Relaxed structures: TaMo3S8

In TaMo3S8, one S atom in 24 (site 3 of 4) was replaced by P, Cl or Br. All runs used one cell of 36 atoms, in which the atoms and the lattice relaxed.

P substituting for S (site 3 of 4) in TaMo3S8 (P-6m2), 1 in 24, relaxed in r2SCAN+D3(BJ) (VASP):
{"group": "P31m", "cell": {"a": 5.573, "c": 24.353}, "sites": [["Mo", "1a", 0, 0, 0.9989], ["Mo", "2b", "1/3", "2/3", 0.9989], ["Mo", "3c", 0, 0.3333, 0.2497], ["Mo", "3c", 0, 0.3336, 0.7498], ["P", "1a", 0, 0, 0.687], ["S", "1a", 0, 0, 0.1866], ["S", "1a", 0, 0, 0.3128], ["S", "1a", 0, 0, 0.8126], ["S", "2b", "1/3", "2/3", 0.1866], ["S", "2b", "1/3", "2/3", 0.3128], ["S", "2b", "1/3", "2/3", 0.6872], ["S", "2b", "1/3", "2/3", 0.8129], ["S", "3c", 0, 0.3322, 0.5665], ["S", "3c", 0, 0.3333, 0.9358], ["S", "3c", 0, 0.3333, 0.062], ["S", "3c", 0, 0.3337, 0.4364], ["Ta", "1a", 0, 0, 0.5011], ["Ta", "2b", "1/3", "2/3", 0.5016]]}

P substituting for S (site 3 of 4) in TaMo3S8 (P-6m2), 1 in 24, relaxed in rev-vdW-DF2 (Quantum ESPRESSO):
{"group": "P31m", "cell": {"a": 5.569, "c": 24.363}, "sites": [["Mo", "1a", 0, 0, 0.9987], ["Mo", "2b", "1/3", "2/3", 0.9987], ["Mo", "3c", 0, 0.3333, 0.25], ["Mo", "3c", 0, 0.334, 0.7497], ["P", "1a", 0, 0, 0.6857], ["S", "1a", 0, 0, 0.1863], ["S", "1a", 0, 0, 0.3137], ["S", "1a", 0, 0, 0.8129], ["S", "2b", "1/3", "2/3", 0.1863], ["S", "2b", "1/3", "2/3", 0.3137], ["S", "2b", "1/3", "2/3", 0.6864], ["S", "2b", "1/3", "2/3", 0.8134], ["S", "3c", 0, 0.3318, 0.5674], ["S", "3c", 0, 0.3333, 0.935], ["S", "3c", 0, 0.3333, 0.0624], ["S", "3c", 0, 0.3338, 0.4358], ["Ta", "1a", 0, 0, 0.5011], ["Ta", "2b", "1/3", "2/3", 0.5018]]}

Cl substituting for S (site 3 of 4) in TaMo3S8 (P-6m2), 1 in 24, relaxed in r2SCAN+D3(BJ) (VASP):
{"group": "P31m", "cell": {"a": 5.569, "c": 24.408}, "sites": [["Cl", "1a", 0, 0, 0.683], ["Mo", "1a", 0, 0, 0.9996], ["Mo", "2b", "1/3", "2/3", 0.9996], ["Mo", "3c", 0, 0.3333, 0.2502], ["Mo", "3c", 0, 0.3424, 0.7493], ["S", "1a", 0, 0, 0.1872], ["S", "1a", 0, 0, 0.3133], ["S", "1a", 0, 0, 0.8099], ["S", "2b", "1/3", "2/3", 0.1872], ["S", "2b", "1/3", "2/3", 0.3133], ["S", "2b", "1/3", "2/3", 0.6862], ["S", "2b", "1/3", "2/3", 0.8128], ["S", "3c", 0, 0.3332, 0.9366], ["S", "3c", 0, 0.3332, 0.4365], ["S", "3c", 0, 0.3334, 0.0627], ["S", "3c", 0, 0.3337, 0.5664], ["Ta", "1a", 0, 0, 0.5014], ["Ta", "2b", "1/3", "2/3", 0.5012]]}

Cl substituting for S (site 3 of 4) in TaMo3S8 (P-6m2), 1 in 24, relaxed in rev-vdW-DF2 (Quantum ESPRESSO):
{"group": "P31m", "cell": {"a": 5.561, "c": 24.438}, "sites": [["Cl", "1a", 0, 0, 0.6822], ["Mo", "1a", 0, 0, 0.9996], ["Mo", "2b", "1/3", "2/3", 0.9995], ["Mo", "3c", 0, 0.3333, 0.2505], ["Mo", "3c", 0, 0.3423, 0.7489], ["S", "1a", 0, 0, 0.187], ["S", "1a", 0, 0, 0.3142], ["S", "1a", 0, 0, 0.8103], ["S", "2b", "1/3", "2/3", 0.187], ["S", "2b", "1/3", "2/3", 0.3142], ["S", "2b", "1/3", "2/3", 0.6848], ["S", "2b", "1/3", "2/3", 0.8131], ["S", "3c", 0, 0.3332, 0.936], ["S", "3c", 0, 0.3332, 0.4359], ["S", "3c", 0, 0.3334, 0.0633], ["S", "3c", 0, 0.3337, 0.5672], ["Ta", "1a", 0, 0, 0.5015], ["Ta", "2b", "1/3", "2/3", 0.5013]]}

Br substituting for S (site 3 of 4) in TaMo3S8 (P-6m2), 1 in 24, relaxed in r2SCAN+D3(BJ) (VASP):
{"group": "P31m", "cell": {"a": 5.573, "c": 24.496}, "sites": [["Br", "1a", 0, 0, 0.6777], ["Mo", "1a", 0, 0, 0.0003], ["Mo", "2b", "1/3", "2/3", 0.0002], ["Mo", "3c", 0, 0.3333, 0.25], ["Mo", "3c", 0, 0.3437, 0.7509], ["S", "1a", 0, 0, 0.1872], ["S", "1a", 0, 0, 0.3128], ["S", "1a", 0, 0, 0.8107], ["S", "2b", "1/3", "2/3", 0.1872], ["S", "2b", "1/3", "2/3", 0.3128], ["S", "2b", "1/3", "2/3", 0.688], ["S", "2b", "1/3", "2/3", 0.8145], ["S", "3c", 0, 0.3331, 0.4356], ["S", "3c", 0, 0.3331, 0.9375], ["S", "3c", 0, 0.3334, 0.0631], ["S", "3c", 0, 0.3343, 0.5649], ["Ta", "1a", 0, 0, 0.5002], ["Ta", "2b", "1/3", "2/3", 0.5]]}

Br substituting for S (site 3 of 4) in TaMo3S8 (P-6m2), 1 in 24, relaxed in rev-vdW-DF2 (Quantum ESPRESSO):
{"group": "P31m", "cell": {"a": 5.565, "c": 24.53}, "sites": [["Br", "1a", 0, 0, 0.6768], ["Mo", "1a", 0, 0, 0.0003], ["Mo", "2b", "1/3", "2/3", 0.0003], ["Mo", "3c", 0, 0.3333, 0.2502], ["Mo", "3c", 0, 0.3436, 0.7506], ["S", "1a", 0, 0, 0.1869], ["S", "1a", 0, 0, 0.3136], ["S", "1a", 0, 0, 0.8112], ["S", "2b", "1/3", "2/3", 0.1869], ["S", "2b", "1/3", "2/3", 0.3136], ["S", "2b", "1/3", "2/3", 0.6867], ["S", "2b", "1/3", "2/3", 0.8149], ["S", "3c", 0, 0.3331, 0.937], ["S", "3c", 0, 0.3332, 0.4349], ["S", "3c", 0, 0.3334, 0.0637], ["S", "3c", 0, 0.3343, 0.5656], ["Ta", "1a", 0, 0, 0.5002], ["Ta", "2b", "1/3", "2/3", 0.5001]]}
